Computed properties of CoSnBiSb (Pm)

CoSnBiSb was derived from NiSnSb2 (P3m1; itself made from GaSb by substitution) by making a 1 + 1 superlattice of Sb and Bi (11-20) planes (on the ordered crystal's own axes), then replacing Ni by Co.

Method
The geometry is from PBEsol (VASP, 500 eV cutoff) under symmetry constraints. Single-point runs followed with r2SCAN (VASP). Values from the machine-learned potential MACE-MPA-0 follow a separate relaxation.

Computing times, on virtual CPUs of a shared Intel Xeon server
Method | k-points | One run
PBEsol (VASP) | 10×6×5 | not given
r2SCAN (VASP) | 10×6×5 | not given
mBEEF (VASP) | 10×6×5 | not given
MACE-MPA-0 | n/a | under 1 s on 1 CPU
PBEsol+DMFT (w2dynamics) | 8×6×6 | 18 min on 8 CPUs
One run is the wall time to compute the 8-atom cell from scratch, at fixed geometry with those k-points, plus any analysis of its bands, orbitals and charges, which differs between methods. DMFT's k-points and times are for primitive cells, which can have fewer atoms, and one run covers its bands and all the iterations of its loop.

The density of states is a broadened average over interpolated bands, and can be 20% or more from the value at the Fermi level itself. The spins were started parallel, and another order may lie lower.

Properties
Property | Method and value
Formation energy (eV/atom) | PBEsol gives 0.374, MACE-MPA-0 gives 0.303
Spin moment per atom (μB) | PBEsol gives 0.29, r2SCAN gives 0.46
Volume per atom (Å³) | PBEsol gives 28.98, MACE-MPA-0 gives 29.40
Density of states at E_F (states/eV per atom) | PBEsol gives 0.88, r2SCAN gives 0.44

It has no band gap in PBEsol, and the states at the Fermi level are mainly Co d. The hybrid HSE06 in the program VASP has no result, as it failed a test of convergence. Dynamical mean-field theory (PBEsol+DMFT in w2dynamics; U = 7.3 eV and J = 0.88 eV on Co d; a static U of 2 eV on Sb p) describes the paramagnet at 600 K. Such results depend on U and J, and some true Mott insulators stay metals. The paramagnet is a metal whose quasiparticles are damped, so its mass enhancement is rough. It has a mass enhancement of 2.0 and unscreened d moments of up to 0.8 μB.

Stability
At 0 K, MACE-MPA-0 finds almost no stiffness against one strain. In PBEsol it is unstable against its elements.

Structure
data_CoSnBiSb
_symmetry_space_group_name_H-M 'Pm'
_symmetry_Int_Tables_number 6
_cell_length_a 7.368
_cell_length_b 4.27
_cell_length_c 7.371
_cell_angle_alpha 90
_cell_angle_beta 90.71
_cell_angle_gamma 90
loop_
_atom_site_label
_atom_site_fract_x
_atom_site_fract_y
_atom_site_fract_z
Co1 0.0296 0 0.3469
Co2 0.0041 0.5 0.8246
Sn1 0.4775 0 0.9933
Sn2 0.4727 0.5 0.4987
Bi1 0.0727 0 0.0028
Sb1 0.0818 0.5 0.5026
Bi2 0.6873 0 0.3333
Sb2 0.6746 0.5 0.8311